Al4GaN4As (I-4m2)

Al4GaN4As was modelled from In4GaP4As (I-4m2; itself made from InP by substitution) by replacing P by N, then replacing In by Al.

Method
Structure relaxed by r2SCAN in the program VASP. Relaxed separately: PBEsol (VASP) and the machine-learned potential PET-MAD-S 1.6.

Computing times, on virtual CPUs of a shared AMD EPYC server
Method | k-points | One run
r2SCAN (VASP) | 9×9×9 | 5 min on 1 CPU
PBEsol (VASP) | 9×9×9 | 90 s on 1 CPU
SCAN (VASP) | 9×9×9 | 2 min on 6 CPUs
PET-MAD-S 1.6 | n/a | under 1 s on 1 CPU
One run is the wall time to compute the 10-atom cell from scratch, at fixed geometry with those k-points, plus any analysis of its bands, orbitals and charges, which differs between methods.

In a related crystal, the density of states at E_F still moved on a denser k-mesh. Optical values are for the mean permittivity over polarisations, from direct transitions, broadened by 0.1 eV or more, and lack excitons, local fields and phonons. They have a k-mesh of their own (12×12×12), which can leave them a few per cent off. Free electrons have Gaussian fillings of 0.2 eV here, and an assumed damping of 0.1 eV. In tests on transparent crystals, the index at 589 nm was typically 11% too high in PBEsol and 6% too high in r2SCAN. In tests on known metals, the reflectance of orange or red light was typically 5 points off, but up to 30 in coloured ones such as copper and gold. In tests on known crystals, the index and extinction at 193 nm were typically 0.1 off, and at times 0.6. The density of states is a broadened average over interpolated bands, and can be 20% or more from the value at the Fermi level itself.

Structure
data_Al4GaN4As
_symmetry_space_group_name_H-M 'I-4m2'
_symmetry_Int_Tables_number 119
_cell_length_a 3.268
_cell_length_b 3.268
_cell_length_c 23.382
_cell_angle_alpha 90
_cell_angle_beta 90
_cell_angle_gamma 90
loop_
_atom_site_label
_atom_site_fract_x
_atom_site_fract_y
_atom_site_fract_z
N1 0 0.5 0.0476
N2 0.5 0 0.1342
Ga1 0 0 0.5
As1 0 0.5 0.25
Al1 0 0 0.3224
Al2 0 0 0.0907

Properties
Property | Method and value
Formation energy (eV/atom) | r2SCAN gives −1.034, PBEsol gives −0.915, PET-MAD-S 1.6 gives −1.049
Volume per atom (Å³) | r2SCAN gives 12.49, PBEsol gives 12.52, PET-MAD-S 1.6 gives 12.49
Reflectance at 589 nm (%) | r2SCAN gives 7.1, PBEsol gives 8.5
Refractive index at 589 nm | r2SCAN gives 1.68, PBEsol gives 1.79
Extinction coefficient at 193 nm | r2SCAN gives 1.76, PBEsol gives 2.13
Bulk modulus (GPa) | PET-MAD-S 1.6 gives 162
Density of states at E_F (states/eV per atom) | r2SCAN gives 0.10, PBEsol gives 0.13

It has no band gap in r2SCAN.

Stability
At 0 K, PET-MAD-S 1.6 finds no imaginary vibration in a supercell of 40 atoms.